Relaxed structures from a DFT study of In on Ga's site in Ga2O3 (C2/m); octahedral Ga site, neutral

They can include metastable forms, forms that only their symmetry keeps from distorting, and reference structures, such as a clean host or a free molecule. Many lattices were held, and may come from another functional.

A supercell with the defect (35 Ga, 1 In and 54 O atoms), relaxed in r2SCAN:
90
Lattice="0 9.1397 0 7.5287 4.5699 -5.651 -10.8849 0 -5.6579" pbc="T T T"
O -3.668 6.106 -9.923
O -3.656 9.139 -9.916
O -3.668 12.172 -9.924
Ga -2.702 4.569 -9.647
Ga -2.651 7.618 -9.64
Ga -2.651 10.66 -9.64
O -5.923 4.57 -9.094
O -5.932 7.616 -9.101
O 0.232 9.14 -9.096
O -5.931 10.665 -9.101
O 0.162 6.234 -9.025
O 0.165 12.046 -9.025
O -2.168 4.569 -7.882
O -2.207 7.625 -7.858
O -2.207 10.653 -7.859
Ga -5.447 4.57 -7.318
Ga 0.708 6.119 -7.283
Ga -5.439 7.601 -7.335
Ga 0.701 9.14 -7.322
Ga -5.439 10.68 -7.335
Ga 0.709 12.16 -7.283
O 1.694 4.57 -7.08
O -4.438 3.056 -7.035
O -4.439 6.085 -7.035
O 1.712 7.632 -7.001
O -4.48 9.14 -7.001
O 1.713 10.648 -7
Ga -8.705 1.535 -6.723
Ga -2.526 3.048 -6.714
Ga -8.701 4.569 -6.701
Ga 3.606 4.569 -6.696
Ga -2.526 6.09 -6.714
Ga -8.705 7.603 -6.723
Ga 3.613 7.626 -6.684
Ga -2.549 9.139 -6.696
Ga 3.613 10.653 -6.684
O -6.8 1.618 -6.057
O -6.8 7.521 -6.057
O -0.64 3.049 -6.002
O -6.785 4.57 -6.011
O 5.493 4.57 -5.995
O -0.64 6.09 -6.001
O 5.491 7.621 -5.993
O -0.639 9.139 -6.017
O 5.491 10.658 -5.993
O -8.951 9.14 -5.358
O -8.861 3.058 -5.309
O -2.703 4.57 -5.309
O -8.861 6.082 -5.309
O 3.425 6.086 -5.291
O -2.68 7.604 -5.311
O 3.439 9.14 -5.286
O -2.68 10.675 -5.311
O 3.425 12.194 -5.291
Ga -6.946 3.078 -4.617
Ga -0.824 4.57 -4.605
Ga -6.945 6.062 -4.617
Ga 5.312 6.094 -4.6
Ga -0.805 7.618 -4.612
In -6.933 9.14 -4.576
Ga 5.328 9.14 -4.595
Ga -0.805 10.662 -4.613
Ga 5.312 12.186 -4.6
O -5.02 3.036 -4.266
O 1.088 4.569 -4.302
O -5.019 6.101 -4.266
O 1.098 7.618 -4.27
O 1.098 10.66 -4.27
O -4.884 9.138 -4.221
Ga -3.96 1.552 -3.959
Ga 2.085 3.051 -3.989
Ga -4.033 4.568 -3.986
Ga 2.085 6.088 -3.989
Ga -3.96 7.585 -3.959
Ga 2.101 9.139 -3.983
O -1.187 3.045 -3.452
O -1.188 6.095 -3.452
O -1.186 9.14 -3.454
O -3.53 1.537 -2.177
O 2.538 3.059 -2.214
O -3.551 4.569 -2.208
O 2.538 6.079 -2.214
O -3.53 7.601 -2.177
O 2.568 9.138 -2.206
Ga -0.724 3.049 -1.673
Ga -0.724 6.091 -1.673
Ga -0.716 9.14 -1.673
O 0.273 1.529 -1.398
O 0.273 4.57 -1.386
O 0.273 7.611 -1.398

A supercell with the defect (63 Ga, 1 In and 96 O atoms), relaxed in r2SCAN:
160
Lattice="0 -12.1863 0 10.8849 0 5.6579 -2.7817 -6.0931 11.3065" pbc="T T T"
O -0.309 -10.647 1.383
O -0.293 -7.614 1.385
O -0.293 -4.572 1.385
O -0.309 -1.539 1.383
Ga 0.653 -12.186 1.663
Ga 0.708 -9.136 1.669
Ga 0.706 -6.093 1.668
Ga 0.708 -3.05 1.669
O 3.583 -7.591 2.211
O 3.583 -4.594 2.211
O 3.523 -10.516 2.284
O 3.523 -1.669 2.284
O 1.18 -12.186 3.432
O 1.176 -6.093 3.446
O 1.16 -9.135 3.451
O 1.159 -3.05 3.45
Ga 4.056 -10.632 4.031
Ga 4.052 -7.61 3.986
Ga 4.052 -4.575 3.986
Ga 4.056 -1.552 4.031
O 5.039 -12.185 4.236
O 5.061 -9.119 4.31
O 5.052 -6.093 4.285
O 5.061 -3.066 4.31
Ga 0.82 -13.708 4.6
Ga 6.958 -12.186 4.613
Ga 0.821 -10.663 4.601
Ga 6.966 -9.126 4.627
Ga 0.818 -7.615 4.605
Ga 6.961 -6.093 4.615
Ga 0.818 -4.571 4.605
Ga 6.965 -3.06 4.627
O 2.706 -13.709 5.316
O 8.848 -12.186 5.31
O 2.706 -10.663 5.316
O 8.848 -9.131 5.312
O 2.711 -7.618 5.293
O 8.847 -6.093 5.307
O 2.711 -4.568 5.293
O 8.848 -3.055 5.312
O 0.649 -12.186 6.007
O 6.782 -10.667 6.019
O 0.65 -9.14 6.01
O 6.791 -7.612 6.021
O 0.654 -6.093 6.007
O 6.791 -4.575 6.021
O 0.65 -3.046 6.01
O 6.782 -1.519 6.019
Ga 2.532 -12.187 6.714
Ga 8.67 -10.66 6.709
Ga 2.536 -9.142 6.704
Ga 8.684 -7.614 6.712
Ga 2.545 -6.094 6.69
Ga 8.684 -4.573 6.712
Ga 2.536 -3.046 6.704
Ga 8.67 -1.527 6.709
O -1.689 -13.707 7.022
O 4.451 -12.187 7.023
O -1.689 -10.667 7.022
O 4.449 -9.142 7.041
O -1.678 -7.614 7.03
O 4.451 -6.093 7.036
O -1.678 -4.573 7.03
O 4.449 -3.045 7.041
Ga -0.692 -15.228 7.311
Ga 5.447 -13.709 7.33
Ga -0.69 -12.187 7.318
Ga 5.447 -10.664 7.33
Ga -0.692 -9.146 7.311
Ga 5.449 -7.618 7.322
Ga -0.676 -6.094 7.321
Ga 5.449 -4.569 7.322
O 2.178 -13.711 7.871
O 8.325 -12.187 7.867
O 2.178 -10.663 7.871
O 8.312 -9.137 7.869
O 2.185 -7.615 7.853
O 8.323 -6.093 7.869
O 2.185 -4.572 7.854
O 8.312 -3.05 7.869
O -0.239 -15.22 9.088
O 5.928 -13.706 9.102
O -0.225 -12.187 9.096
O 5.928 -10.667 9.101
O -0.239 -9.153 9.088
O 5.912 -7.612 9.1
O -0.209 -6.093 9.099
O 5.912 -4.574 9.1
Ga 2.659 -13.708 9.644
Ga 8.791 -12.186 9.645
Ga 2.659 -10.665 9.644
Ga 8.803 -9.142 9.64
Ga 2.663 -7.632 9.625
Ga 8.797 -6.093 9.643
Ga 2.663 -4.555 9.625
Ga 8.803 -3.044 9.64
O 3.664 -15.225 9.928
O 9.795 -13.705 9.93
O 3.658 -12.186 9.925
O 9.795 -10.667 9.93
O 3.664 -9.147 9.928
O 9.791 -7.615 9.936
O 9.791 -4.571 9.936
O 3.63 -6.093 9.953
Ga -0.6 -16.742 10.241
Ga -0.599 -7.631 10.24
Ga 5.575 -15.231 10.258
Ga -0.589 -13.706 10.257
Ga 5.567 -12.186 10.265
Ga -0.589 -10.667 10.257
Ga 5.576 -9.142 10.257
Ga 5.559 -6.093 10.263
O 1.305 -16.66 10.906
O 7.467 -15.227 10.948
O 7.468 -9.146 10.948
O 1.306 -7.712 10.906
O 7.46 -6.093 10.949
O 1.319 -13.695 10.951
O 7.457 -12.186 10.952
O 1.319 -10.677 10.951
O -0.847 -6.093 11.607
O -0.753 -15.217 11.655
O 5.4 -13.708 11.662
O -0.747 -12.186 11.657
O 5.4 -10.665 11.662
O -0.753 -9.156 11.655
O 5.423 -7.632 11.651
O 5.423 -4.555 11.651
Ga 1.158 -15.188 12.349
Ga 1.157 -12.186 12.346
Ga 1.157 -9.184 12.349
Ga 7.304 -7.617 12.346
Ga 7.304 -4.57 12.346
Ga 7.288 -13.709 12.352
Ga 7.288 -10.665 12.352
In 1.169 -6.093 12.391
O 3.082 -15.237 12.698
O 3.073 -12.186 12.684
O 3.082 -9.135 12.698
O 3.221 -6.093 12.738
Ga 4.14 -16.724 13.003
Ga 4.071 -13.705 12.982
Ga 4.071 -10.667 12.981
Ga 4.14 -7.649 13.003
O 6.922 -15.234 13.508
O 6.924 -12.187 13.512
O 6.922 -9.139 13.508
O 6.921 -6.094 13.507
O 4.564 -16.739 14.787
O 4.544 -13.705 14.759
O 4.544 -10.667 14.759
O 4.563 -7.632 14.787
Ga 7.384 -15.227 15.289
Ga 7.388 -12.186 15.291
Ga 7.384 -9.146 15.289
Ga 7.388 -6.093 15.289
O 8.378 -16.75 15.564
O 8.384 -13.708 15.58
O 8.384 -10.665 15.58
O 8.379 -7.623 15.565

A supercell with the defect (35 Ga, 1 In and 54 O atoms), relaxed in HSE06:
90
Lattice="0 9.1259 0 7.529 4.563 -5.6313 -10.8985 0 -5.6559" pbc="T T T"
O -3.677 6.097 -9.911
O -3.665 9.125 -9.905
O -3.676 12.155 -9.911
Ga -2.719 4.563 -9.634
Ga -2.67 7.607 -9.627
Ga -2.67 10.644 -9.627
O -5.913 4.563 -9.076
O -5.922 7.604 -9.084
O 0.248 9.126 -9.072
O -5.921 10.648 -9.084
O 0.181 6.22 -9.004
O 0.183 12.032 -9.004
O -2.196 4.563 -7.872
O -2.232 7.613 -7.849
O -2.232 10.638 -7.85
Ga -5.448 4.563 -7.304
Ga 0.711 6.11 -7.264
Ga -5.44 7.589 -7.321
Ga 0.707 9.126 -7.301
Ga -5.44 10.663 -7.321
Ga 0.712 12.143 -7.264
O 1.687 4.564 -7.055
O -4.449 3.051 -7.021
O -4.449 6.076 -7.021
O 1.708 7.62 -6.98
O -4.489 9.127 -6.989
O 1.708 10.633 -6.979
Ga -8.719 1.534 -6.722
Ga -2.533 3.044 -6.705
Ga -8.713 4.563 -6.697
Ga 3.603 4.563 -6.682
Ga -2.534 6.081 -6.705
Ga -8.719 7.592 -6.722
Ga 3.611 7.614 -6.671
Ga -2.554 9.126 -6.688
Ga 3.611 10.637 -6.671
O -6.811 1.613 -6.06
O -6.81 7.513 -6.06
O -0.645 3.044 -5.999
O -6.795 4.563 -6.012
O 5.491 4.563 -5.987
O -0.645 6.082 -5.999
O 5.488 7.61 -5.986
O -0.644 9.126 -6.015
O 5.488 10.642 -5.986
O -8.869 3.053 -5.298
O -2.705 4.563 -5.293
O -8.869 6.072 -5.298
O 3.428 6.076 -5.268
O -2.683 7.593 -5.293
O -8.958 9.126 -5.348
O 3.441 9.126 -5.264
O -2.683 10.658 -5.293
O 3.428 12.176 -5.268
Ga -6.952 3.073 -4.61
Ga -0.825 4.563 -4.594
Ga -6.952 6.053 -4.61
Ga 5.315 6.084 -4.583
Ga -0.807 7.606 -4.601
In -6.943 9.126 -4.581
Ga 5.33 9.126 -4.579
Ga -0.807 10.646 -4.601
Ga 5.315 12.168 -4.583
O -5.021 3.033 -4.269
O 1.09 4.562 -4.294
O -5.021 6.091 -4.269
O 1.099 7.606 -4.265
O 1.099 10.644 -4.265
O -4.894 9.125 -4.223
Ga -3.976 1.547 -3.961
Ga 2.078 3.047 -3.983
Ga -4.044 4.562 -3.987
Ga 2.078 6.079 -3.983
Ga -3.976 7.576 -3.961
Ga 2.092 9.125 -3.979
O -1.169 3.041 -3.442
O -1.169 6.085 -3.442
O -1.167 9.126 -3.444
O -3.554 1.534 -2.182
O 2.52 3.055 -2.212
O -3.573 4.562 -2.212
O 2.52 6.07 -2.211
O -3.554 7.591 -2.182
O 2.549 9.126 -2.205
Ga -0.716 3.045 -1.667
Ga -0.716 6.081 -1.667
Ga -0.708 9.126 -1.666
O 0.272 1.527 -1.39
O 0.272 4.563 -1.378
O 0.272 7.6 -1.391

A supercell with the defect (35 Ga, 1 In and 54 O atoms), relaxed in PBEsol:
90
Lattice="0 9.148 0 7.5225 4.574 -5.6366 -10.8866 0 -5.6577" pbc="T T T"
O -3.672 6.111 -9.91
O -3.659 9.147 -9.904
O -3.672 12.183 -9.911
Ga -2.709 4.574 -9.635
Ga -2.659 7.625 -9.628
Ga -2.659 10.67 -9.628
O -5.933 4.575 -9.084
O -5.943 7.624 -9.091
O 0.221 9.149 -9.082
O -5.942 10.675 -9.092
O 0.145 6.239 -9.012
O 0.148 12.058 -9.011
O -2.164 4.573 -7.874
O -2.203 7.632 -7.85
O -2.203 10.662 -7.851
Ga -5.445 4.575 -7.313
Ga 0.707 6.125 -7.275
Ga -5.438 7.608 -7.33
Ga 0.702 9.148 -7.311
Ga -5.438 10.689 -7.33
Ga 0.708 12.172 -7.274
O 1.69 4.575 -7.074
O -4.441 3.059 -7.029
O -4.442 6.091 -7.029
O 1.709 7.639 -6.991
O -4.483 9.149 -6.995
O 1.709 10.658 -6.991
Ga -8.706 1.537 -6.725
Ga -2.528 3.051 -6.711
Ga -8.702 4.574 -6.703
Ga 3.603 4.573 -6.688
Ga -2.528 6.095 -6.71
Ga -8.706 7.61 -6.724
Ga 3.611 7.632 -6.676
Ga -2.55 9.147 -6.693
Ga 3.611 10.662 -6.676
O -6.8 1.619 -6.054
O -6.8 7.529 -6.053
O -0.64 3.052 -5.993
O -6.785 4.574 -6.007
O 5.49 4.574 -5.982
O -0.64 6.095 -5.993
O 5.488 7.628 -5.98
O -0.64 9.147 -6.009
O 5.489 10.667 -5.98
O -8.953 9.149 -5.361
O -8.862 3.061 -5.31
O -2.705 4.574 -5.306
O -8.862 6.088 -5.31
O 3.422 6.092 -5.283
O -2.682 7.611 -5.307
O 3.436 9.148 -5.277
O -2.682 10.685 -5.307
O 3.422 12.205 -5.283
Ga -6.945 3.08 -4.612
Ga -0.826 4.575 -4.596
Ga -6.945 6.068 -4.612
Ga 5.309 6.1 -4.586
Ga -0.806 7.626 -4.604
In -6.936 9.149 -4.574
Ga 5.325 9.149 -4.581
Ga -0.806 10.672 -4.604
Ga 5.309 12.198 -4.586
O -5.018 3.039 -4.262
O 1.088 4.573 -4.297
O -5.018 6.106 -4.262
O 1.097 7.625 -4.262
O 1.097 10.669 -4.262
O -4.884 9.146 -4.22
Ga -3.964 1.552 -3.957
Ga 2.08 3.054 -3.982
Ga -4.035 4.572 -3.983
Ga 2.08 6.093 -3.982
Ga -3.964 7.592 -3.957
Ga 2.097 9.147 -3.976
O -1.196 3.049 -3.448
O -1.196 6.101 -3.448
O -1.194 9.149 -3.45
O -3.52 1.537 -2.179
O 2.545 3.062 -2.211
O -3.541 4.572 -2.209
O 2.545 6.084 -2.211
O -3.519 7.608 -2.179
O 2.575 9.147 -2.203
Ga -0.72 3.053 -1.673
Ga -0.72 6.097 -1.673
Ga -0.712 9.149 -1.672
O 0.273 1.531 -1.398
O 0.273 4.575 -1.386
O 0.273 7.619 -1.398
